Computed properties of ZrCd2 (I41/amd)

This crystal was built from ZrIn2 (I41/amd) by replacing In by Cd.

Method
We optimised the atoms and lattice with plane-wave r2SCAN in VASP, keeping the symmetry. For comparison we relaxed it with PBEsol (VASP) and the machine-learned potential PET-OMat-S.

Computing times, on virtual CPUs of a shared Intel Xeon server
Method | k-points | One run
r2SCAN (VASP) | 8×8×8 | 2.7 min on 6 CPUs
PBEsol (VASP) | 8×8×8 | 4.5 min on 2 CPUs
PET-OMat-S | n/a | under 1 s on 1 CPU
One run is the wall time to compute the 12-atom cell from scratch, at fixed geometry with those k-points, plus any analysis of its bands, orbitals and charges, which differs between methods.

The density of states is a broadened average over interpolated bands, and can be 20% or more from the value at the Fermi level itself.

Structure
The crystal is tetragonal, I41/amd (No. 141, origin choice 1), with a = 4.372 Å, c = 26.797 Å. Its sites are Zr 8e (0, 0, 0.0828); Cd 8e (0, 0, 0.2497), 8e (0, 0, 0.4156).

Properties
Property | Method and value
Formation energy (eV/atom) | r2SCAN gives −0.113, PBEsol gives −0.122, PET-OMat-S gives −0.097
Volume per atom (Å³) | r2SCAN gives 21.34, PBEsol gives 20.63, PET-OMat-S gives 21.81
Bulk modulus (GPa) | PET-OMat-S gives 82
Density of states within 0.4 eV of E_F (states/eV per atom) | r2SCAN gives 0.85, PBEsol gives 0.87

It has no band gap in r2SCAN, and the states at the Fermi level are mainly Zr d.

Stability
At 0 K, PET-OMat-S finds no imaginary vibration in a supercell of 48 atoms.